Relaxed structures: BF2

The crystal structure of BF2 was changed from P21/c to fluorite or rutile. The composition was held, and the atoms and the lattice relaxed within each structure's symmetry.

BF2 (P21/c), relaxed in r2SCAN+rVV10 (VASP) (doubtful: two programs disagree under rev-vdW-DF2):
{"group": "P2_1/c", "cell": {"a": 4.597, "b": 6.219, "c": 6.188, "beta": 125.51}, "sites": [["B", "4e", 0.1542, 0.069, 0.1398], ["F", "4e", 0.0562, 0.215, 0.2445], ["F", "4e", 0.4971, 0.5376, 0.2311]]}

BF2 (Fm-3m), unstable to distortion according to a learned potential, relaxed in r2SCAN+rVV10 (VASP) (doubtful: two programs disagree under rev-vdW-DF2):
{"group": "Fm-3m", "cell": {"a": 4.769}, "sites": [["B", "4a", 0, 0, 0], ["F", "8c", 0.25, 0.25, 0.25]]}

BF2 (Fm-3m), unstable to distortion according to a learned potential, relaxed in rev-vdW-DF2 (VASP) (doubtful: two programs disagree under rev-vdW-DF2):
{"group": "Fm-3m", "cell": {"a": 4.798}, "sites": [["B", "4a", 0, 0, 0], ["F", "8c", 0.25, 0.25, 0.25]]}

BF2 (P42/mnm), unstable to distortion according to a learned potential, relaxed in r2SCAN+rVV10 (VASP) (doubtful: two programs disagree under rev-vdW-DF2):
{"group": "P4_2/mnm", "cell": {"a": 5.207, "c": 2.45}, "sites": [["B", "2a", 0, 0, 0], ["F", "4f", 0.1842, 0.1842, 0]]}

BF2 (P42/mnm), unstable to distortion according to a learned potential, relaxed in rev-vdW-DF2 (VASP) (doubtful: two programs disagree under rev-vdW-DF2):
{"group": "P4_2/mnm", "cell": {"a": 5.377, "c": 2.525}, "sites": [["B", "2a", 0, 0, 0], ["F", "4f", 0.1786, 0.1786, 0]]}
